Relaxed structures: Ca3Zn

In Ca3Zn, every Zn atom was replaced by Mg, Cd, In or Hg. Each began in the structure of Ca3Zn, and the atoms and the lattice relaxed within its symmetry.

Ca3Zn (Cmcm), relaxed in r2SCAN (VASP):
{"group": "Cmcm", "cell": {"a": 4.05, "b": 13.448, "c": 10.108}, "sites": [["Ca", "4c", 0, 0.0704, 0.75], ["Ca", "8f", 0, 0.3563, 0.5635], ["Zn", "4c", 0, 0.2567, 0.25]]}

Ca3Zn (Cmcm), relaxed in PBEsol (VASP):
{"group": "Cmcm", "cell": {"a": 3.969, "b": 13.291, "c": 9.93}, "sites": [["Ca", "4c", 0, 0.0679, 0.75], ["Ca", "8f", 0, 0.3565, 0.5625], ["Zn", "4c", 0, 0.2572, 0.25]]}

Ca3Mg (Cmcm), relaxed in r2SCAN (VASP):
{"group": "Cmcm", "cell": {"a": 4.047, "b": 14.065, "c": 10.759}, "sites": [["Ca", "4c", 0, 0.0464, 0.75], ["Ca", "8f", 0, 0.3644, 0.5462], ["Mg", "4c", 0, 0.255, 0.25]]}

Ca3Mg (Cmcm), relaxed in PBEsol (VASP):
{"group": "Cmcm", "cell": {"a": 3.879, "b": 13.766, "c": 10.869}, "sites": [["Ca", "4c", 0, 0.0413, 0.75], ["Ca", "8f", 0, 0.3654, 0.5394], ["Mg", "4c", 0, 0.2514, 0.25]]}

Ca3Cd (Cmcm), relaxed in r2SCAN (VASP):
{"group": "Cmcm", "cell": {"a": 4.147, "b": 13.588, "c": 10.327}, "sites": [["Ca", "4c", 0, 0.0616, 0.75], ["Ca", "8f", 0, 0.3591, 0.5577], ["Cd", "4c", 0, 0.2555, 0.25]]}

Ca3Cd (Cmcm), relaxed in PBEsol (VASP):
{"group": "Cmcm", "cell": {"a": 4.046, "b": 13.476, "c": 10.148}, "sites": [["Ca", "4c", 0, 0.0586, 0.75], ["Ca", "8f", 0, 0.3594, 0.5565], ["Cd", "4c", 0, 0.2568, 0.25]]}

Ca3In (Cmcm), relaxed in PBEsol (VASP):
{"group": "Cmcm", "cell": {"a": 3.915, "b": 13.719, "c": 10.267}, "sites": [["Ca", "4c", 0, 0.0529, 0.75], ["Ca", "8f", 0, 0.3605, 0.551], ["In", "4c", 0, 0.2577, 0.25]]}

Ca3Hg (Cmcm), relaxed in r2SCAN (VASP):
{"group": "Cmcm", "cell": {"a": 4.12, "b": 13.467, "c": 10.2}, "sites": [["Ca", "4c", 0, 0.0682, 0.75], ["Ca", "8f", 0, 0.3565, 0.5618], ["Hg", "4c", 0, 0.256, 0.25]]}

Ca3Hg (Cmcm), relaxed in PBEsol (VASP):
{"group": "Cmcm", "cell": {"a": 4.044, "b": 13.34, "c": 10.029}, "sites": [["Ca", "4c", 0, 0.0649, 0.75], ["Ca", "8f", 0, 0.357, 0.5603], ["Hg", "4c", 0, 0.2569, 0.25]]}

Ca3Cd (Cmcm), held on the lattice of Ca3Zn, relaxed in r2SCAN (VASP):
{"group": "Cmcm", "cell": {"a": 4.051, "b": 13.441, "c": 10.111}, "sites": [["Ca", "4c", 0, 0.059, 0.75], ["Ca", "8f", 0, 0.3601, 0.5567], ["Cd", "4c", 0, 0.2563, 0.25]]}

Ca3Cd (Cmcm), held on the lattice of Ca3Zn, relaxed in PBEsol (VASP):
{"group": "Cmcm", "cell": {"a": 3.97, "b": 13.287, "c": 9.932}, "sites": [["Ca", "4c", 0, 0.056, 0.75], ["Ca", "8f", 0, 0.3604, 0.5552], ["Cd", "4c", 0, 0.257, 0.25]]}
